Relaxed structures: CaInBr3

The outermost plane of In on both faces of a (010) film of CaInBr3 was replaced by Li, Ag or Tl. The film has 20 atoms in its cell. They relaxed, at the in-plane lattice that an earlier step gave it.

A (010) film of CaInBr3, about 14 Å thick, relaxed in PBEsol:
20
Lattice="10.7131 0 0 0 4.2016 0 0 0 26.5684" pbc="T T F"
In 2.678 0 6.932
Br 5.689 0 7.884
Br 10.381 0 7.884
Br 2.678 2.101 9.075
Ca 5.451 2.101 9.804
Ca 10.619 2.101 9.804
Br 8.035 2.101 10.912
Br 0.481 0 11.708
Br 4.876 0 11.708
In 8.035 0 13.299
In 2.678 2.101 13.269
Br 5.837 2.101 14.86
Br 10.233 2.101 14.86
Br 2.678 0 15.657
Ca 0.094 0 16.764
Ca 5.262 0 16.764
Br 8.035 0 17.493
Br 0.332 2.101 18.684
Br 5.024 2.101 18.684
In 8.035 2.101 19.637

A (010) film of CaInBr3, about 14 Å thick, relaxed in r2SCAN:
20
Lattice="10.7131 0 0 0 4.2016 0 0 0 26.5684" pbc="T T F"
In 2.678 0 6.668
Br 5.73 0 7.719
Br 10.34 0 7.719
Br 2.678 2.101 8.834
Ca 5.444 2.101 9.66
Ca 10.625 2.101 9.66
Br 8.035 2.101 10.787
Br 0.514 0 11.594
Br 4.842 0 11.594
In 8.035 0 13.233
In 2.678 2.101 13.336
Br 5.871 2.101 14.974
Br 10.199 2.101 14.974
Br 2.678 0 15.781
Ca 0.088 0 16.909
Ca 5.269 0 16.909
Br 8.035 0 17.734
Br 0.373 2.101 18.85
Br 4.983 2.101 18.85
In 8.035 2.101 19.9

A (010) film of CaInBr3, about 14 Å thick, with Li for the outermost In, relaxed in PBEsol:
20
Lattice="10.7131 0 0 0 4.2016 0 0 0 25.704" pbc="T T F"
Br 0.064 0 7.414
Br 5.293 0 7.414
Li 2.678 0 7.723
Br 2.678 2.101 9.098
Ca 5.462 2.101 9.372
Ca 10.608 2.101 9.372
Br 8.035 2.101 10.426
Br 0.371 0 11.312
Br 4.985 0 11.312
In 2.678 2.101 12.808
In 8.035 0 12.896
Br 5.728 2.101 14.392
Br 10.342 2.101 14.392
Br 2.678 0 15.278
Ca 0.105 0 16.332
Ca 5.252 0 16.332
Br 8.035 0 16.606
Li 8.035 2.101 17.981
Br 5.42 2.101 18.29
Br 10.649 2.101 18.29

A (010) film of CaInBr3, about 14 Å thick, with Li for the outermost In, relaxed in r2SCAN:
20
Lattice="10.7131 0 0 0 4.2016 0 0 0 25.704" pbc="T T F"
Br 5.377 0 7.253
Br 10.693 0 7.253
Li 2.678 0 7.448
Br 2.678 2.101 8.818
Ca 5.459 2.101 9.241
Ca 10.611 2.101 9.241
Br 8.035 2.101 10.316
Br 0.412 0 11.212
Br 4.945 0 11.212
In 8.035 0 12.845
In 2.678 2.101 12.859
Br 5.768 2.101 14.492
Br 10.301 2.101 14.492
Br 2.678 0 15.388
Ca 0.102 0 16.463
Ca 5.254 0 16.463
Br 8.035 0 16.886
Li 8.035 2.101 18.256
Br 0.021 2.101 18.451
Br 5.336 2.101 18.451

A (010) film of CaInBr3, about 14 Å thick, with Ag for the outermost In, relaxed in PBEsol:
20
Lattice="10.7131 0 0 0 4.2016 0 0 0 25.704" pbc="T T F"
Br 0.119 0 7.291
Br 5.237 0 7.291
Ag 2.678 0 7.842
Ca 5.423 2.101 9.296
Ca 10.647 2.101 9.296
Br 2.678 2.101 9.596
Br 8.035 2.101 10.192
Br 0.228 0 11.27
Br 5.128 0 11.27
In 8.035 0 12.678
In 2.678 2.101 13.026
Br 5.585 2.101 14.434
Br 10.485 2.101 14.434
Br 2.678 0 15.512
Br 8.035 0 16.108
Ca 0.066 0 16.408
Ca 5.29 0 16.408
Ag 8.035 2.101 17.862
Br 5.476 2.101 18.413
Br 10.594 2.101 18.413

A (010) film of CaInBr3, about 14 Å thick, with Ag for the outermost In, relaxed in r2SCAN:
20
Lattice="10.7131 0 0 0 4.2016 0 0 0 25.704" pbc="T T F"
Br 0.01 0 7.175
Br 5.347 0 7.175
Ag 2.678 0 7.449
Ca 5.446 2.101 9.217
Ca 10.623 2.101 9.217
Br 2.678 2.101 9.288
Br 8.035 2.101 10.191
Br 0.278 0 11.216
Br 5.078 0 11.216
In 8.035 0 12.766
In 2.678 2.101 12.938
Br 5.635 2.101 14.488
Br 10.435 2.101 14.488
Br 2.678 0 15.513
Br 8.035 0 16.416
Ca 0.09 0 16.487
Ca 5.267 0 16.487
Ag 8.035 2.101 18.255
Br 5.366 2.101 18.529
Br 10.703 2.101 18.529

A (010) film of CaInBr3, about 14 Å thick, with Tl for the outermost In, relaxed in PBEsol:
20
Lattice="10.7131 0 0 0 4.2016 0 0 0 25.704" pbc="T T F"
Tl 2.678 0 6.49
Br 5.73 0 7.452
Br 10.34 0 7.452
Br 2.678 2.101 8.677
Ca 5.458 2.101 9.373
Ca 10.611 2.101 9.373
Br 8.035 2.101 10.494
Br 0.474 0 11.275
Br 4.883 0 11.275
In 2.678 2.101 12.825
In 8.035 0 12.879
Br 5.83 2.101 14.428
Br 10.24 2.101 14.428
Br 2.678 0 15.21
Ca 0.102 0 16.331
Ca 5.255 0 16.331
Br 8.035 0 17.027
Br 0.373 2.101 18.252
Br 4.983 2.101 18.252
Tl 8.035 2.101 19.214

A (010) film of CaInBr3, about 14 Å thick, with Tl for the outermost In, relaxed in r2SCAN:
20
Lattice="10.7131 0 0 0 4.2016 0 0 0 25.704" pbc="T T F"
Tl 2.678 0 6.221
Br 5.768 0 7.284
Br 10.301 0 7.284
Br 2.678 2.101 8.446
Ca 5.451 2.101 9.229
Ca 10.619 2.101 9.229
Br 8.035 2.101 10.367
Br 0.504 0 11.162
Br 4.853 0 11.162
In 8.035 0 12.811
In 2.678 2.101 12.893
Br 5.86 2.101 14.542
Br 10.21 2.101 14.542
Br 2.678 0 15.337
Ca 0.095 0 16.475
Ca 5.262 0 16.475
Br 8.035 0 17.258
Br 0.412 2.101 18.42
Br 4.945 2.101 18.42
Tl 8.035 2.101 19.483
